Relaxed structures: Ca2Rh4GaSn3

In Ca2Rh4GaSn3, one Sn atom in 9 (4-fold site) was replaced by Pb or Bi. All runs used one cell of 30 atoms, in which the atoms and the lattice relaxed.

Ca2Rh4GaSn3 (C222), relaxed in r2SCAN:
{"group": "C222", "cell": {"a": 6.209, "b": 6.21, "c": 10.66}, "sites": [["Ca", "4k", 0.25, 0.25, 0.7506], ["Ga", "2c", 0, 0.5, 0.5], ["Rh", "2a", 0, 0, 0], ["Rh", "2b", 0, 0.5, 0], ["Rh", "4k", 0.25, 0.25, 0.3737], ["Sn", "2d", 0, 0, 0.5], ["Sn", "4k", 0.25, 0.25, 0.131]]}

Ca2Rh4GaSn3 (C222), relaxed in PBEsol:
{"group": "C222", "cell": {"a": 6.141, "b": 6.142, "c": 10.704}, "sites": [["Ca", "4k", 0.25, 0.25, 0.7507], ["Ga", "2c", 0, 0.5, 0.5], ["Rh", "2a", 0, 0, 0], ["Rh", "2b", 0, 0.5, 0], ["Rh", "4k", 0.25, 0.25, 0.3724], ["Sn", "2d", 0, 0, 0.5], ["Sn", "4k", 0.25, 0.25, 0.132]]}

Ca2Rh4GaSn3 (C222), relaxed in r2SCAN+rVV10:
{"group": "C222", "cell": {"a": 6.173, "b": 6.174, "c": 10.657}, "sites": [["Ca", "4k", 0.25, 0.25, 0.7504], ["Ga", "2c", 0, 0.5, 0.5], ["Rh", "2a", 0, 0, 0], ["Rh", "2b", 0, 0.5, 0], ["Rh", "4k", 0.25, 0.25, 0.3732], ["Sn", "2d", 0, 0, 0.5], ["Sn", "4k", 0.25, 0.25, 0.1314]]}

Ca2Rh4GaSn3 (C222), relaxed in HSE06:
{"group": "C222", "cell": {"a": 6.231, "b": 6.238, "c": 10.537}, "sites": [["Ca", "4k", 0.25, 0.25, 0.7518], ["Ga", "2c", 0, 0.5, 0.5], ["Rh", "2a", 0, 0, 0], ["Rh", "2b", 0, 0.5, 0], ["Rh", "4k", 0.25, 0.25, 0.3741], ["Sn", "2d", 0, 0, 0.5], ["Sn", "4k", 0.25, 0.25, 0.1297]]}

Ca2Rh4GaSn3 (C222), relaxed in HISS:
{"group": "C222", "cell": {"a": 6.235, "b": 6.247, "c": 10.423}, "sites": [["Ca", "4k", 0.25, 0.25, 0.7519], ["Ga", "2c", 0, 0.5, 0.5], ["Rh", "2a", 0, 0, 0], ["Rh", "2b", 0, 0.5, 0], ["Rh", "4k", 0.25, 0.25, 0.3749], ["Sn", "2d", 0, 0, 0.5], ["Sn", "4k", 0.25, 0.25, 0.129]]}

Pb substituting for Sn (4-fold site) in Ca2Rh4GaSn3 (C222), 1 in 9, relaxed in r2SCAN:
{"group": "C222", "cell": {"a": 6.224, "b": 18.677, "c": 10.675}, "sites": [["Ca", "4k", 0.25, 0.25, 0.7529], ["Ca", "8l", 0.2484, 0.4157, 0.2489], ["Ga", "2c", 0, 0.5, 0.5], ["Ga", "4h", 0, 0.1682, 0.5], ["Pb", "2d", 0, 0, 0.5], ["Rh", "2a", 0, 0, 0], ["Rh", "2b", 0, 0.5, 0], ["Rh", "4g", 0, 0.166, 0], ["Rh", "4g", 0, 0.3341, 0], ["Rh", "4k", 0.25, 0.25, 0.3706], ["Rh", "8l", 0.2441, 0.4141, 0.6272], ["Sn", "4h", 0, 0.3311, 0.5], ["Sn", "4k", 0.25, 0.25, 0.1285], ["Sn", "8l", 0.2497, 0.0828, 0.8689]]}

Pb substituting for Sn (4-fold site) in Ca2Rh4GaSn3 (C222), 1 in 9, relaxed in PBEsol:
{"group": "C222", "cell": {"a": 6.156, "b": 18.473, "c": 10.72}, "sites": [["Ca", "4k", 0.25, 0.25, 0.7529], ["Ca", "8l", 0.2485, 0.4158, 0.2485], ["Ga", "2c", 0, 0.5, 0.5], ["Ga", "4h", 0, 0.168, 0.5], ["Pb", "2d", 0, 0, 0.5], ["Rh", "2a", 0, 0, 0], ["Rh", "2b", 0, 0.5, 0], ["Rh", "4g", 0, 0.1661, 0], ["Rh", "4g", 0, 0.3339, 0], ["Rh", "4k", 0.25, 0.25, 0.3698], ["Rh", "8l", 0.2442, 0.4143, 0.6286], ["Sn", "4h", 0, 0.3313, 0.5], ["Sn", "4k", 0.25, 0.25, 0.1298], ["Sn", "8l", 0.2497, 0.0829, 0.8681]]}

Pb substituting for Sn (4-fold site) in Ca2Rh4GaSn3 (C222), 1 in 9, relaxed in r2SCAN+rVV10:
{"group": "C222", "cell": {"a": 6.188, "b": 18.571, "c": 10.67}, "sites": [["Ca", "4k", 0.25, 0.25, 0.7526], ["Ca", "8l", 0.2486, 0.4158, 0.2491], ["Ga", "2c", 0, 0.5, 0.5], ["Ga", "4h", 0, 0.1681, 0.5], ["Pb", "2d", 0, 0, 0.5], ["Rh", "2a", 0, 0, 0], ["Rh", "2b", 0, 0.5, 0], ["Rh", "4g", 0, 0.166, 0], ["Rh", "4g", 0, 0.3341, 0], ["Rh", "4k", 0.25, 0.25, 0.3703], ["Rh", "8l", 0.2442, 0.4142, 0.6277], ["Sn", "4h", 0, 0.3311, 0.5], ["Sn", "4k", 0.25, 0.25, 0.1289], ["Sn", "8l", 0.2498, 0.0829, 0.8685]]}

Pb substituting for Sn (4-fold site) in Ca2Rh4GaSn3 (C222), 1 in 9, relaxed in HSE06:
{"group": "C222", "cell": {"a": 6.247, "b": 18.729, "c": 10.566}, "sites": [["Ca", "4k", 0.25, 0.25, 0.7538], ["Ca", "8l", 0.2486, 0.4157, 0.248], ["Ga", "2c", 0, 0.5, 0.5], ["Ga", "4h", 0, 0.1681, 0.5], ["Pb", "2d", 0, 0, 0.5], ["Rh", "2a", 0, 0, 0], ["Rh", "2b", 0, 0.5, 0], ["Rh", "4g", 0, 0.1659, 0], ["Rh", "4g", 0, 0.3341, 0], ["Rh", "4k", 0.25, 0.25, 0.3704], ["Rh", "8l", 0.2438, 0.4141, 0.6269], ["Sn", "4h", 0, 0.3309, 0.5], ["Sn", "4k", 0.25, 0.25, 0.1269], ["Sn", "8l", 0.2498, 0.0828, 0.8701]]}

Pb substituting for Sn (4-fold site) in Ca2Rh4GaSn3 (C222), 1 in 9, relaxed in HISS:
{"group": "C222", "cell": {"a": 6.258, "b": 18.75, "c": 10.447}, "sites": [["Ca", "4k", 0.25, 0.25, 0.7546], ["Ca", "8l", 0.2486, 0.4155, 0.248], ["Ga", "2c", 0, 0.5, 0.5], ["Ga", "4h", 0, 0.1684, 0.5], ["Pb", "2d", 0, 0, 0.5], ["Rh", "2a", 0, 0, 0], ["Rh", "2b", 0, 0.5, 0], ["Rh", "4g", 0, 0.1657, 0], ["Rh", "4g", 0, 0.3344, 0], ["Rh", "4k", 0.25, 0.25, 0.3705], ["Rh", "8l", 0.2436, 0.414, 0.6255], ["Sn", "4h", 0, 0.3304, 0.5], ["Sn", "4k", 0.25, 0.25, 0.1255], ["Sn", "8l", 0.2498, 0.0826, 0.8704]]}

Bi substituting for Sn (4-fold site) in Ca2Rh4GaSn3 (C222), 1 in 9, relaxed in r2SCAN:
{"group": "C222", "cell": {"a": 6.237, "b": 18.696, "c": 10.662}, "sites": [["Bi", "2d", 0, 0, 0.5], ["Ca", "4k", 0.25, 0.25, 0.753], ["Ca", "8l", 0.2491, 0.4158, 0.2488], ["Ga", "2c", 0, 0.5, 0.5], ["Ga", "4h", 0, 0.1689, 0.5], ["Rh", "2a", 0, 0, 0], ["Rh", "2b", 0, 0.5, 0], ["Rh", "4g", 0, 0.1662, 0], ["Rh", "4g", 0, 0.3338, 0], ["Rh", "4k", 0.25, 0.25, 0.3712], ["Rh", "8l", 0.2441, 0.4141, 0.627], ["Sn", "4h", 0, 0.3314, 0.5], ["Sn", "4k", 0.25, 0.25, 0.1288], ["Sn", "8l", 0.2499, 0.4169, 0.8692]]}

Bi substituting for Sn (4-fold site) in Ca2Rh4GaSn3 (C222), 1 in 9, relaxed in PBEsol:
{"group": "C222", "cell": {"a": 6.175, "b": 18.515, "c": 10.684}, "sites": [["Bi", "2d", 0, 0, 0.5], ["Ca", "4k", 0.25, 0.25, 0.753], ["Ca", "8l", 0.2488, 0.4159, 0.2483], ["Ga", "2c", 0, 0.5, 0.5], ["Ga", "4h", 0, 0.1687, 0.5], ["Rh", "2a", 0, 0, 0], ["Rh", "2b", 0, 0.5, 0], ["Rh", "4g", 0, 0.1663, 0], ["Rh", "4g", 0, 0.3337, 0], ["Rh", "4k", 0.25, 0.25, 0.3705], ["Rh", "8l", 0.2446, 0.4143, 0.628], ["Sn", "4h", 0, 0.3316, 0.5], ["Sn", "4k", 0.25, 0.25, 0.1298], ["Sn", "8l", 0.25, 0.4169, 0.8684]]}

Bi substituting for Sn (4-fold site) in Ca2Rh4GaSn3 (C222), 1 in 9, relaxed in r2SCAN+rVV10:
{"group": "C222", "cell": {"a": 6.204, "b": 18.594, "c": 10.648}, "sites": [["Bi", "2d", 0, 0, 0.5], ["Ca", "4k", 0.25, 0.25, 0.753], ["Ca", "8l", 0.2493, 0.4159, 0.249], ["Ga", "2c", 0, 0.5, 0.5], ["Ga", "4h", 0, 0.1689, 0.5], ["Rh", "2a", 0, 0, 0], ["Rh", "2b", 0, 0.5, 0], ["Rh", "4g", 0, 0.1662, 0], ["Rh", "4g", 0, 0.3338, 0], ["Rh", "4k", 0.25, 0.25, 0.3708], ["Rh", "8l", 0.2442, 0.4142, 0.6273], ["Sn", "4h", 0, 0.3314, 0.5], ["Sn", "4k", 0.25, 0.25, 0.1291], ["Sn", "8l", 0.2499, 0.4169, 0.8688]]}

Bi substituting for Sn (4-fold site) in Ca2Rh4GaSn3 (C222), 1 in 9, relaxed in HSE06:
{"group": "C222", "cell": {"a": 6.26, "b": 18.746, "c": 10.548}, "sites": [["Bi", "2d", 0, 0, 0.5], ["Ca", "4k", 0.25, 0.25, 0.7538], ["Ca", "8l", 0.2499, 0.4161, 0.2483], ["Ga", "2c", 0, 0.5, 0.5], ["Ga", "4h", 0, 0.1686, 0.5], ["Rh", "2a", 0, 0, 0], ["Rh", "2b", 0, 0.5, 0], ["Rh", "4g", 0, 0.1663, 0], ["Rh", "4g", 0, 0.3337, 0], ["Rh", "4k", 0.25, 0.25, 0.3716], ["Rh", "8l", 0.2436, 0.4143, 0.6266], ["Sn", "4h", 0, 0.3314, 0.5], ["Sn", "4k", 0.25, 0.25, 0.1276], ["Sn", "8l", 0.2498, 0.4169, 0.8705]]}

Bi substituting for Sn (4-fold site) in Ca2Rh4GaSn3 (C222), 1 in 9, relaxed in HISS:
{"group": "C222", "cell": {"a": 6.272, "b": 18.779, "c": 10.419}, "sites": [["Bi", "2d", 0, 0, 0.5], ["Ca", "4k", 0.25, 0.25, 0.7543], ["Ca", "8l", 0.2498, 0.0839, 0.2482], ["Ga", "2c", 0, 0.5, 0.5], ["Ga", "4h", 0, 0.1685, 0.5], ["Rh", "2a", 0, 0, 0], ["Rh", "2b", 0, 0.5, 0], ["Rh", "4g", 0, 0.1662, 0], ["Rh", "4g", 0, 0.3337, 0], ["Rh", "4k", 0.25, 0.25, 0.3726], ["Rh", "8l", 0.243, 0.4143, 0.6253], ["Sn", "4h", 0, 0.3313, 0.5], ["Sn", "4k", 0.25, 0.25, 0.1268], ["Sn", "8l", 0.2497, 0.4169, 0.8711]]}
